Magnetic moments of TbNiPb4 (Cmcm)

The starting structure is that of CaNiIn4 (Cmcm), with Ca replaced by Tb, and In replaced by Pb.

VASP relaxed the atoms and the lattice in PBE, with PBE PAW potentials (Ni_pv, Tb_3, Pb_d), a 520 eV cutoff, Gaussian smearing of 0.1 eV and 6×4×6 k-points along the computed cell's own vectors. The spins are collinear and spin–orbit coupling is left out, so no moment has an orbital part. An atom's moment is the part within a sphere round it, so the atoms' moments needn't add up to the cell's.

Computing times, on virtual CPUs of a shared Intel Xeon server
Method | k-points | Work | Runs | Total CPU time
PBE (VASP) | 6×4×6 | 1 cell of 12 atoms, relaxed | 15 | 22 h
A total includes any relaxation, mostly from another method's geometry, and further runs for band edges, spin states, other properties or references, whose cells and meshes can differ.

A machine-learned potential finds that the relaxed structure, once disturbed, distorts and gains about 18 meV per atom or more. The atoms moved far, or the cell changed much in shape, as it relaxed. So its bonds may not be those of the starting structure. The 4f electrons of Tb are frozen in the core, as in Tb³⁺, so no computed moment includes theirs. By Hund's rules the free ion has 9 μB, from spin and orbit together, and a crystal's field can lower that. The PBE formation energy is against the pure elements, each relaxed by the same method, and has no fitted corrections. In a test on known compounds, such values lay typically 0.05 eV per atom from measured enthalpies, and over 0.18 in one case of ten. It doesn't show whether the crystal is stable against other compounds.

The crystal is orthorhombic, Cmcm (No. 63), with a = 4.332 Å, b = 21.850 Å, c = 6.740 Å. These and the sites are of the conventional cell, and the computed one has 12 atoms.

Element | Site | Position | Spin moment in PBE, without the 4f electrons of Tb (μB)
Ni | 4c | 0, 0.2027, 3/4 | 0.00
Tb | 4c | 0, 0.0886, 1/4 | 0.00
Pb | 8f | 0, 0.6904, 0.0055 | 0.00
Pb | 4c | 0, 0.0823, 3/4 | 0.00
Pb | 4b | 0, 1/2, 0 | 0.00

Net spin moment of the 12-atom cell, without the 4f electrons of Tb: PBE gives 0.00 μB
Formation energy: PBE gives −0.090 eV/atom
Volume: PBE gives 26.58 Å³ per atom

In PBE the state given has no atom with a moment of 0.1 μB or more, and no gap or one of under 0.1 eV. Its spins started with sizes of 1.5 μB on Ni. The crystal was first relaxed from a start with parallel spins, and two other patterns of signs were then tried at that geometry. Both ended with much the same moments as the first. An order that wasn't tried may lie lower. The relaxation kept the symmetry of the atoms and their starting spins. Any distortions of under 0.02 Å were then averaged out.